CsRb2Ni2F7 (I4/mmm)

The starting structure is that of RbK2Mn2F7 (I4/mmm), with Mn replaced by Ni, Rb replaced by Cs, and K replaced by Rb.

VASP relaxed the atoms and the lattice in PBE+U, with PBE PAW potentials (F, Ni_pv, Rb_sv, Cs_sv), a 520 eV cutoff, Gaussian smearing of 0.05 eV, U = 6.2 eV on Ni d and 4×4×4 k-points along the computed cell's own vectors. r2SCAN was run once at that geometry, with no U, from the same starting spins. The spins are collinear and spin–orbit coupling is left out, so no moment has an orbital part. An atom's moment is the part within a sphere round it, so the atoms' moments needn't add up to the cell's. In a test, such moments on V to Ni lay typically 0.2 to 0.4 μB from measured ordered moments. In a test, a search of spin orders like the one below ended with antiparallel spins for three in four known antiferromagnets, and with parallel ones for seven in eight ferromagnets.

Computing times, on virtual CPUs of a shared Intel Xeon server
Method | k-points | Work | Runs | Total CPU time
PBE+U (VASP) | 4×4×4 | 1 cell of 24 atoms, relaxed | 8 | 7.5 h
r2SCAN (VASP) | 4×4×4 | 1 cell of 24 atoms, fixed geometry | 1 | 3 h
A total includes any relaxation, mostly from another method's geometry, and further runs for band edges, spin states, other properties or references, whose cells and meshes can differ.

The PBE+U formation energy is against the pure elements, each relaxed by the same method but with no U on Ni. It includes the fitted corrections of Wang et al. (2021) that the Materials Project uses: −0.462 eV for each F and −2.541 eV for each Ni. In a test on known compounds, such values lay typically 0.05 eV per atom from measured enthalpies, and over 0.18 in one case of ten. It doesn't show whether the crystal is stable against other compounds.

The crystal is tetragonal (I4/mmm). Its 24-atom cell in extended XYZ format, in Å:
24
Lattice="4.1906 4.1906 0 -4.1906 4.1906 0 -2.0953 2.0953 11.1758" pbc="T T T"
F -2.095 8.381 9.001
F -4.191 6.286 9.001
F 0 4.191 4.147
F -2.095 6.286 7.029
F 0 0 0
F 2.095 4.191 2.175
F 0 2.095 2.175
F -2.095 4.191 9.001
F 0 6.286 9.001
F -4.191 4.191 4.147
F -2.095 2.095 7.029
F 0 4.191 0
F -2.095 4.191 2.175
F 0 6.286 2.175
Ni -2.095 6.286 9.039
Ni 0 4.191 2.137
Ni -2.095 2.095 9.039
Ni -4.191 4.191 2.137
Rb 0 4.191 7.012
Rb -2.095 6.286 4.164
Rb -4.191 4.191 7.012
Rb -2.095 2.095 4.164
Cs 2.095 2.095 0
Cs -2.095 2.095 0

Spin moments in μB, in the same order of atoms:
PBE+U: 0.00 0.00 −0.03 0.03 0.00 0.00 0.00 0.00 0.00 0.03 −0.03 0.00 0.00 0.00 1.83 −1.83 −1.83 1.83 0.00 0.00 0.00 0.00 0.00 0.00
r2SCAN: 0.00 0.00 −0.04 0.04 0.00 0.00 0.00 0.00 0.00 0.04 −0.04 0.00 0.00 0.00 1.74 −1.74 −1.74 1.74 0.00 0.00 0.00 0.00 0.00 0.00

Property | Method and value
Net spin moment of the 24-atom cell | PBE+U gives 0.00 μB, r2SCAN gives 0.00 μB
Formation energy | PBE+U gives −2.668 eV/atom
Volume | PBE+U gives 16.36 Å³ per atom

In PBE+U the state given has antiparallel spins that cancel, and a gap at the computed k-points. Its spins started with sizes of 3 μB on Ni. The cell was doubled to hold this order. The crystal was first relaxed from a start with parallel spins, and two other patterns of signs were then tried at that geometry. The lower lay 28 meV per atom of Ni below the first state, so it was relaxed in its turn and is the one given. The first had parallel spins, with a net moment of 8.00 μB for this cell. An order that wasn't tried may lie lower. The relaxation kept the symmetry of the atoms and their starting spins. Any distortions of under 0.02 Å were then averaged out.